Relaxed structures: RuCo3

One point defect at a time was put into RuCo3: Ru-on-Co antisite (next to 9 Co and 3 Ru); Ru vacancy. The perfect cell has 36 atoms. Its lattice was held, and the atoms relaxed.

RuCo3 (P-6m2), spin-polarized, relaxed in r2SCAN:
{"group": "P-6m2", "cell": {"a": 2.568, "c": 8.119}, "sites": [["Co", "1e", "2/3", "1/3", 0], ["Co", "2h", "1/3", "2/3", 0.2409], ["Ru", "1f", "2/3", "1/3", 0.5]]}

RuCo3 (P-6m2), spin-polarized, relaxed in r2SCAN+rVV10:
{"group": "P-6m2", "cell": {"a": 2.56, "c": 8.091}, "sites": [["Co", "1e", "2/3", "1/3", 0], ["Co", "2h", "1/3", "2/3", 0.2409], ["Ru", "1f", "2/3", "1/3", 0.5]]}

A neutral Ru-on-Co antisite (next to 9 Co and 3 Ru) in RuCo3 (P-6m2), 36-atom cell, spin-polarized, relaxed in r2SCAN:
{"group": "P3m1", "cell": {"a": 7.704, "c": 8.119}, "sites": [["Co", "1a", 0, 0, 0.7604], ["Co", "1b", "1/3", "2/3", 0.2406], ["Co", "1b", "1/3", "2/3", 0.7602], ["Co", "1c", "2/3", "1/3", 0.2409], ["Co", "1c", "2/3", "1/3", 0.7588], ["Co", "3d", 0.1116, 0.5558, 0.9991], ["Co", "3d", 0.1135, 0.2269, 0.9959], ["Co", "3d", 0.4438, 0.2219, 0.0009], ["Co", "6e", 0.0006, 0.3383, 0.2417], ["Co", "6e", 0.3348, 0.0017, 0.759], ["Ru", "1a", 0, 0, 0.2438], ["Ru", "3d", 0.1118, 0.5559, 0.5016], ["Ru", "3d", 0.1126, 0.2252, 0.4995], ["Ru", "3d", 0.4437, 0.2219, 0.5]]}

A neutral Ru-on-Co antisite (next to 9 Co and 3 Ru) in RuCo3 (P-6m2), 36-atom cell, spin-polarized, relaxed in PBEsol:
{"group": "P3m1", "cell": {"a": 7.656, "c": 7.953}, "sites": [["Co", "1a", 0, 0, 0.7579], ["Co", "1b", "1/3", "2/3", 0.2422], ["Co", "1b", "1/3", "2/3", 0.7587], ["Co", "1c", "2/3", "1/3", 0.242], ["Co", "1c", "2/3", "1/3", 0.7581], ["Co", "3d", 0.111, 0.5555, 0.9996], ["Co", "3d", 0.1135, 0.2269, 0.9968], ["Co", "3d", 0.4442, 0.2221, 0.0006], ["Co", "6e", 0.0005, 0.3362, 0.2428], ["Co", "6e", 0.3346, 0.0013, 0.7578], ["Ru", "1a", 0, 0, 0.2408], ["Ru", "3d", 0.1114, 0.5557, 0.5017], ["Ru", "3d", 0.1124, 0.2248, 0.5009], ["Ru", "3d", 0.4443, 0.2221, 0.4992]]}

A neutral Ru-on-Co antisite (next to 9 Co and 3 Ru) in RuCo3 (P-6m2), 36-atom cell, spin-polarized, relaxed in r2SCAN+rVV10:
{"group": "P3m1", "cell": {"a": 7.681, "c": 8.091}, "sites": [["Co", "1a", 0, 0, 0.7602], ["Co", "1b", "1/3", "2/3", 0.2407], ["Co", "1b", "1/3", "2/3", 0.7602], ["Co", "1c", "2/3", "1/3", 0.2408], ["Co", "1c", "2/3", "1/3", 0.7588], ["Co", "3d", 0.1116, 0.5558, 0.9991], ["Co", "3d", 0.1135, 0.227, 0.9959], ["Co", "3d", 0.4438, 0.2219, 0.0009], ["Co", "6e", 0.0006, 0.3383, 0.2417], ["Co", "6e", 0.3348, 0.0017, 0.759], ["Ru", "1a", 0, 0, 0.2435], ["Ru", "3d", 0.1118, 0.5559, 0.5017], ["Ru", "3d", 0.1126, 0.2252, 0.4997], ["Ru", "3d", 0.4438, 0.2219, 0.4998]]}

A neutral Ru vacancy in RuCo3 (P-6m2), 36-atom cell, spin-polarized, relaxed in r2SCAN:
{"group": "P-6m2", "cell": {"a": 7.704, "c": 8.119}, "sites": [["Co", "1a", 0, 0, 0], ["Co", "1c", "1/3", "2/3", 0], ["Co", "1e", "2/3", "1/3", 0], ["Co", "6l", 0.3317, 0.002, 0], ["Co", "6n", 0.2153, 0.1077, 0.2448], ["Co", "6n", 0.2222, 0.4444, 0.2408], ["Co", "6n", 0.5554, 0.1107, 0.2405], ["Ru", "1d", "1/3", "2/3", 0.5], ["Ru", "1f", "2/3", "1/3", 0.5], ["Ru", "6m", 0.3301, 0.0003, 0.5]]}

A neutral Ru vacancy in RuCo3 (P-6m2), 36-atom cell, spin-polarized, relaxed in PBEsol:
{"group": "P-6m2", "cell": {"a": 7.656, "c": 7.953}, "sites": [["Co", "1a", 0, 0, 0], ["Co", "1c", "1/3", "2/3", 0], ["Co", "1e", "2/3", "1/3", 0], ["Co", "6l", 0.3324, 0.002, 0], ["Co", "6n", 0.2158, 0.1079, 0.2452], ["Co", "6n", 0.2218, 0.4437, 0.2423], ["Co", "6n", 0.5558, 0.1116, 0.2423], ["Ru", "1d", "1/3", "2/3", 0.5], ["Ru", "1f", "2/3", "1/3", 0.5], ["Ru", "6m", 0.0001, 0.331, 0.5]]}

A neutral Ru vacancy in RuCo3 (P-6m2), 36-atom cell, spin-polarized, relaxed in r2SCAN+rVV10:
{"group": "P-6m2", "cell": {"a": 7.681, "c": 8.091}, "sites": [["Co", "1a", 0, 0, 0], ["Co", "1c", "1/3", "2/3", 0], ["Co", "1e", "2/3", "1/3", 0], ["Co", "6l", 0.3318, 0.0021, 0], ["Co", "6n", 0.215, 0.1075, 0.245], ["Co", "6n", 0.2223, 0.4445, 0.2407], ["Co", "6n", 0.5553, 0.1107, 0.2405], ["Ru", "1d", "1/3", "2/3", 0.5], ["Ru", "1f", "2/3", "1/3", 0.5], ["Ru", "6m", 0.3298, 0.0002, 0.5]]}
